Relaxed structures: SnSi13

In SnSi13, one Si atom in 26 (site 4 of 5) was replaced by B or Co. All runs used one cell of 28 atoms, in which the atoms and the lattice relaxed.

B substituting for Si (site 4 of 5) in SnSi13 (R3), 1 in 26, relaxed in r2SCAN (our DFT code):
28
Lattice="-0.0034 -5.8904 -6.3229 5.0957 2.9431 -6.3182 5.1115 -2.9483 6.3286" pbc="T T T"
Si 5.081 -2.899 -10.429
Sn 5.113 -2.935 -7.875
Si 3.532 -1.113 -7.057
Si 4.335 -5.209 -7.017
Si 7.457 -2.468 -6.966
Si 8.006 -6.321 -4.802
Si 6.524 1.275 -4.8
Si 4.359 -5.032 -4.695
Si 0.563 -3.615 -4.691
Si 3.686 -1.246 -4.71
Si 7.54 -2.495 -4.605
Si 6.59 -4.607 -3.987
Si 2.834 -3.35 -3.992
Si 5.905 -0.863 -3.963
B 9.435 -2.286 -3.846
Si 9.464 -2.117 -1.803
Si 3.65 -7.139 -1.553
Si 6.555 -4.651 -1.633
Si 2.919 -3.343 -1.64
Si 5.853 -0.859 -1.608
Si 2.17 0.417 -1.513
Si 5.103 -2.971 -0.905
Si 1.404 -1.718 -0.847
Si 8.043 -0.454 -0.844
Si 5.823 -6.712 -0.737
Sn 5.044 -3.17 1.665
Si 3.559 -1.204 2.43
Si 7.405 -2.508 2.472

B substituting for Si (site 4 of 5) in SnSi13 (R3), 1 in 26, relaxed in PBEsol (our DFT code):
28
Lattice="-0.0042 -5.8733 -6.3092 5.0808 2.9336 -6.3029 5.0985 -2.939 6.3148" pbc="T T T"
Si 5.066 -2.887 -10.406
Sn 5.096 -2.925 -7.853
Si 4.322 -5.198 -6.998
Si 3.516 -1.102 -7.036
Si 7.438 -2.457 -6.943
Si 7.982 -6.304 -4.792
Si 6.505 1.269 -4.79
Si 4.348 -5.016 -4.681
Si 0.553 -3.597 -4.679
Si 3.678 -1.244 -4.695
Si 7.529 -2.484 -4.589
Si 6.574 -4.588 -3.983
Si 2.819 -3.343 -3.99
Si 5.893 -0.865 -3.955
B 9.411 -2.276 -3.836
Si 9.439 -2.112 -1.807
Si 6.539 -4.642 -1.635
Si 2.911 -3.331 -1.643
Si 5.84 -0.857 -1.605
Si 3.637 -7.119 -1.55
Si 2.16 0.415 -1.502
Si 5.09 -2.965 -0.904
Si 1.395 -1.717 -0.846
Si 8.026 -0.458 -0.842
Si 5.804 -6.692 -0.731
Sn 5.032 -3.17 1.663
Si 3.55 -1.203 2.423
Si 7.385 -2.5 2.473

B substituting for Si (site 4 of 5) in SnSi13 (R3), 1 in 26, relaxed in LDA (CP2K):
28
Lattice="-0.0029 -5.8245 -6.2548 5.0376 2.9086 -6.249 5.0541 -2.9148 6.2595" pbc="T T T"
Si 5.025 -2.864 -10.306
Sn 5.053 -2.902 -7.787
Si 3.496 -1.102 -6.982
Si 4.289 -5.146 -6.944
Si 7.365 -2.442 -6.89
Si 7.916 -6.253 -4.748
Si 3.645 -1.234 -4.658
Si 6.449 1.258 -4.746
Si 4.311 -4.976 -4.644
Si 0.549 -3.569 -4.637
Si 7.463 -2.465 -4.553
Si 2.798 -3.316 -3.954
Si 6.518 -4.55 -3.947
Si 5.841 -0.859 -3.92
Si 9.357 -2.095 -1.794
Si 6.483 -4.603 -1.618
Si 2.887 -3.305 -1.625
Si 5.789 -0.851 -1.589
Si 3.607 -7.06 -1.539
Si 2.142 0.411 -1.493
Si 5.047 -2.94 -0.886
Si 1.383 -1.702 -0.837
Si 7.958 -0.454 -0.833
Si 5.756 -6.638 -0.725
Sn 4.989 -3.136 1.646
B 4.296 -5.154 2.438
Si 7.313 -2.483 2.445
Si 3.526 -1.199 2.398

Co substituting for Si (site 4 of 5) in SnSi13 (R3), 1 in 26, relaxed in r2SCAN (our DFT code):
28
Lattice="0.0657 -5.9376 -6.3644 5.1853 2.9236 -6.3752 5.1044 -2.9525 6.2964" pbc="T T T"
Si 5.241 -2.962 -10.523
Sn 5.233 -2.973 -7.952
Si 4.443 -5.247 -7.104
Si 7.601 -2.501 -7.063
Si 3.617 -1.161 -7.131
Si 8.126 -6.363 -4.851
Si 0.794 -3.778 -4.896
Si 6.615 1.244 -4.873
Si 4.478 -5.105 -4.766
Si 3.749 -1.284 -4.774
Si 7.549 -2.509 -4.679
Si 6.701 -4.656 -4.04
Si 2.97 -3.404 -4.049
Si 5.947 -0.86 -4.016
Co 9.618 -2.454 -3.918
Si 6.609 -4.676 -1.693
Si 2.938 -3.362 -1.682
Si 9.453 -2.063 -1.739
Si 3.7 -7.168 -1.596
Si 5.89 -0.868 -1.646
Si 2.222 0.378 -1.587
Si 5.137 -2.991 -0.982
Si 5.935 -6.797 -0.938
Si 1.419 -1.717 -0.885
Si 8.05 -0.399 -0.842
Sn 5.066 -3.173 1.613
Si 7.47 -2.543 2.375
Si 3.555 -1.201 2.416

Co substituting for Si (site 4 of 5) in SnSi13 (R3), 1 in 26, relaxed in PBEsol (our DFT code):
28
Lattice="0.073 -5.9174 -6.3444 5.1802 2.9128 -6.3603 5.0858 -2.9423 6.2703" pbc="T T T"
Si 5.245 -2.939 -10.494
Sn 5.234 -2.96 -7.926
Si 4.441 -5.231 -7.083
Si 3.614 -1.15 -7.116
Si 7.599 -2.486 -7.032
Si 0.796 -3.745 -4.891
Si 6.602 1.242 -4.871
Si 8.115 -6.341 -4.838
Si 4.483 -5.093 -4.751
Si 3.747 -1.285 -4.765
Si 7.553 -2.487 -4.653
Si 6.7 -4.632 -4.037
Si 2.971 -3.401 -4.046
Si 5.937 -0.854 -4.008
Co 9.606 -2.469 -3.916
Si 9.421 -2.048 -1.769
Si 6.593 -4.661 -1.697
Si 2.924 -3.348 -1.686
Si 3.689 -7.142 -1.592
Si 5.878 -0.865 -1.645
Si 2.218 0.371 -1.584
Si 5.923 -6.779 -0.953
Si 5.12 -2.983 -0.983
Si 1.401 -1.715 -0.893
Si 8.031 -0.397 -0.843
Sn 5.047 -3.187 1.611
Si 7.451 -2.539 2.358
Si 3.544 -1.204 2.404

Co substituting for Si (site 4 of 5) in SnSi13 (R3), 1 in 26, relaxed in LDA (CP2K):
28
Lattice="0.0676 -5.8684 -6.2904 5.1326 2.8911 -6.3046 5.0447 -2.9181 6.2209" pbc="T T T"
Si 5.19 -2.918 -10.393
Sn 5.181 -2.938 -7.859
Si 3.587 -1.151 -7.056
Si 4.401 -5.179 -7.026
Si 7.516 -2.472 -6.981
Si 8.04 -6.287 -4.794
Si 0.776 -3.716 -4.836
Si 6.542 1.234 -4.823
Si 4.435 -5.047 -4.712
Si 3.71 -1.273 -4.722
Si 7.479 -2.472 -4.621
Si 6.633 -4.595 -3.997
Si 2.937 -3.369 -4.006
Si 5.884 -0.849 -3.972
Co 9.52 -2.415 -3.887
Si 6.537 -4.623 -1.675
Si 2.902 -3.324 -1.665
Si 9.347 -2.038 -1.744
Si 3.657 -7.087 -1.579
Si 5.828 -0.856 -1.628
Si 2.199 0.371 -1.569
Si 5.079 -2.957 -0.965
Si 5.869 -6.722 -0.931
Si 1.396 -1.7 -0.88
Si 7.966 -0.397 -0.834
Sn 5.011 -3.137 1.592
Si 7.381 -2.516 2.342
Si 3.518 -1.196 2.382
